Relaxed structures: SO2Cl2

Hydrostatic pressure was applied to SO2Cl2. The atoms and the lattice relaxed at each pressure.

SO2Cl2 (Fdd2), relaxed in HSE06+D3 (VASP):
{"group": "Fdd2", "cell": {"a": 10.598, "b": 15.428, "c": 5.455}, "sites": [["Cl", "16b", 0.1206, 0.2946, 0.0187], ["O", "16b", 0.0519, 0.4287, 0.6255], ["S", "8a", 0, 0, 0.9997]]}

SO2Cl2 (Fdd2), at 1 GPa, relaxed in HSE06+D3 (VASP):
{"group": "Fdd2", "cell": {"a": 10.188, "b": 14.785, "c": 5.387}, "sites": [["Cl", "16b", 0.1135, 0.2068, 0.4832], ["O", "16b", 0.0501, 0.0756, 0.8726], ["S", "8a", 0, 0, 0.0004]]}

SO2Cl2 (Fdd2), at 1 GPa, relaxed in rev-vdW-DF2 (VASP) (doubtful: it relaxed to a cell whose proportions differ from the given one's by over 8%):
{"group": "Fdd2", "cell": {"a": 9.774, "b": 14.035, "c": 5.679}, "sites": [["Cl", "16b", 0.1032, 0.2049, 0.4768], ["O", "16b", 0.0518, 0.0816, 0.8787], ["S", "8a", 0, 0, 0.001]]}

SO2Cl2 (Fdd2), at 1 GPa, relaxed in r2SCAN+D3(BJ) (VASP) (doubtful: it relaxed to a cell whose proportions differ from the given one's by over 8%):
{"group": "Fdd2", "cell": {"a": 9.75, "b": 14.086, "c": 5.602}, "sites": [["Cl", "16b", 0.1046, 0.2058, 0.4769], ["O", "16b", 0.0511, 0.0805, 0.8784], ["S", "8a", 0, 0, 0.0014]]}

SO2Cl2 (Fdd2), at 2 GPa, relaxed in HSE06+D3 (VASP):
{"group": "Fdd2", "cell": {"a": 9.923, "b": 14.434, "c": 5.349}, "sites": [["Cl", "16b", 0.1094, 0.2071, 0.4841], ["O", "16b", 0.0499, 0.0778, 0.8716], ["S", "8a", 0, 0, 0.0005]]}

SO2Cl2 (Fdd2), at 2 GPa, relaxed in rev-vdW-DF2 (VASP) (doubtful: it relaxed to a cell whose proportions differ from the given one's by over 8%):
{"group": "Fdd2", "cell": {"a": 9.589, "b": 13.668, "c": 5.653}, "sites": [["Cl", "16b", 0.1003, 0.2044, 0.4769], ["O", "16b", 0.0521, 0.0839, 0.8784], ["S", "8a", 0, 0, 0.0014]]}

SO2Cl2 (Fdd2), at 2 GPa, relaxed in r2SCAN+D3(BJ) (VASP) (doubtful: it relaxed to a cell whose proportions differ from the given one's by over 8%):
{"group": "Fdd2", "cell": {"a": 9.573, "b": 13.754, "c": 5.572}, "sites": [["Cl", "16b", 0.1019, 0.2946, 0.0227], ["O", "16b", 0.0513, 0.4174, 0.6222], ["S", "8a", 0, 0, 0.9983]]}

SO2Cl2 (Fdd2), at 4 GPa, relaxed in HSE06+D3 (VASP):
{"group": "Fdd2", "cell": {"a": 9.568, "b": 13.843, "c": 5.349}, "sites": [["Cl", "16b", 0.104, 0.2934, 0.0168], ["O", "16b", 0.0503, 0.4186, 0.6279], ["S", "8a", 0, 0, 0.9987]]}

SO2Cl2 (Fdd2), at 4 GPa, relaxed in rev-vdW-DF2 (VASP) (doubtful: it relaxed to a cell whose proportions differ from the given one's by over 8%):
{"group": "Fdd2", "cell": {"a": 9.346, "b": 13.139, "c": 5.628}, "sites": [["Cl", "16b", 0.0968, 0.2973, 0.0235], ["O", "16b", 0.0536, 0.4129, 0.6216], ["S", "8a", 0, 0, 0.9978]]}

SO2Cl2 (Fdd2), at 4 GPa, relaxed in r2SCAN+D3(BJ) (VASP) (doubtful: it relaxed to a cell whose proportions differ from the given one's by over 8%):
{"group": "Fdd2", "cell": {"a": 9.335, "b": 13.27, "c": 5.542}, "sites": [["Cl", "16b", 0.0983, 0.2043, 0.4772], ["O", "16b", 0.0522, 0.0856, 0.8776], ["S", "8a", 0, 0, 0.0023]]}
